Relaxed structures: CdHgZn2Te4

In CdHgZn2Te4, every Te atom was replaced by S or Se. Each began in the structure of CdHgZn2Te4, and the atoms and the lattice relaxed within its symmetry.

CdHgZn2Te4 (Amm2), relaxed in PBEsol:
{"group": "Amm2", "cell": {"a": 4.431, "b": 8.852, "c": 12.633}, "sites": [["Cd", "2b", 0.5, 0, 0.5004], ["Hg", "2b", 0.5, 0, 0.9998], ["Te", "2a", 0, 0, 0.1356], ["Te", "2a", 0, 0, 0.635], ["Te", "4e", 0.5, 0.2491, 0.3646], ["Zn", "4d", 0, 0.2496, 0.75]]}

CdHgZn2S4 (Amm2), relaxed in PBEsol:
{"group": "Amm2", "cell": {"a": 3.935, "b": 7.862, "c": 11.342}, "sites": [["Cd", "2b", 0.5, 0, 0.5003], ["Hg", "2b", 0.5, 0, 0.9998], ["S", "2a", 0, 0, 0.1398], ["S", "2a", 0, 0, 0.6373], ["S", "4e", 0.5, 0.2485, 0.3613], ["Zn", "4d", 0, 0.2489, 0.75]]}

CdHgZn2Se4 (Amm2), relaxed in PBEsol:
{"group": "Amm2", "cell": {"a": 4.13, "b": 8.251, "c": 11.851}, "sites": [["Cd", "2b", 0.5, 0, 0.5004], ["Hg", "2b", 0.5, 0, 0.9998], ["Se", "2a", 0, 0, 0.1384], ["Se", "2a", 0, 0, 0.6364], ["Se", "4e", 0.5, 0.2484, 0.3625], ["Zn", "4d", 0, 0.249, 0.75]]}
